Orthorhombic Sr2SnBi2 from first principles

Sr2SnBi2 was built from Sr2MgBi2 (Cmc21) by replacing Mg by Sn.

Method
The geometry is from r2SCAN (our DFT code, 500 eV cutoff) under symmetry constraints. Values from PBEsol (our DFT code), r2SCAN+SOC (our DFT code) and the machine-learned potential PET-OMat-S follow a separate relaxation.

Computing times, on virtual CPUs of a shared AMD EPYC server
Method | k-points | One run
r2SCAN (our DFT code) | 5×3×5 | 93 s on 1 CPU
r2SCAN (VASP) | 5×3×5 | not given
PBEsol (our DFT code) | 5×3×5 | 47 s on 1 CPU
r2SCAN+SOC (our DFT code) | 5×3×5 | 96 s on 2 CPUs
TASK (GPAW) | 5×3×5 | not given
HSE06 (VASP) | 3×2×3 | not given
r2SCAN0 (our DFT code) | 4×2×4 | 2.7 min on 2 CPUs
PET-OMat-S | n/a | under 1 s on 1 CPU
One run is the wall time to compute the 10-atom cell from scratch, at fixed geometry with those k-points, plus any analysis of its bands, orbitals and charges, which differs between methods. Semilocal runs correct the energies, forces and stresses of r2SCAN0 (our DFT code) for a coarse k-mesh, and a single run's time leaves them out.

The cell's proportions changed by 32% as it relaxed.

Properties
Band gap (eV): r2SCAN gives 0.15, PBEsol gives 0.00, r2SCAN+SOC gives 0.00
Formation energy (eV/atom): r2SCAN gives −0.764, PBEsol gives −0.656, r2SCAN+SOC gives −0.751, PET-OMat-S gives −0.605
Volume per atom (Å³): r2SCAN gives 36.61, PBEsol gives 35.05, r2SCAN+SOC gives 36.54, PET-OMat-S gives 37.49
Bulk modulus (GPa): PBEsol gives 30, PET-OMat-S gives 27
Shear modulus (GPa): PBEsol gives 12, PET-OMat-S gives 12
Debye temperature from elasticity (K): PBEsol gives 136, PET-OMat-S gives 136

r2SCAN0 typically makes a semiconductor's gap 0.7 eV too wide. The hybrid r2SCAN0 in our DFT code disagrees on the band gap, giving 0.82 eV. TASK in the program GPAW disagrees on the band gap, giving 0.48 eV.

Stability
At 0 K, r2SCAN finds no imaginary vibration at the zone centre.

Structure
The crystal is orthorhombic, Cmc21 (No. 36), with a = 4.635 Å, b = 21.929 Å, c = 7.205 Å. Its sites are Sn 4a (0, 0.6091, 0.310); Sr 4a (0, 0.0367, 0.036), 4a (0, 0.1913, 0.704); Bi 4a (0, 0.1916, 0.215), 4a (0, 0.4240, 0.208).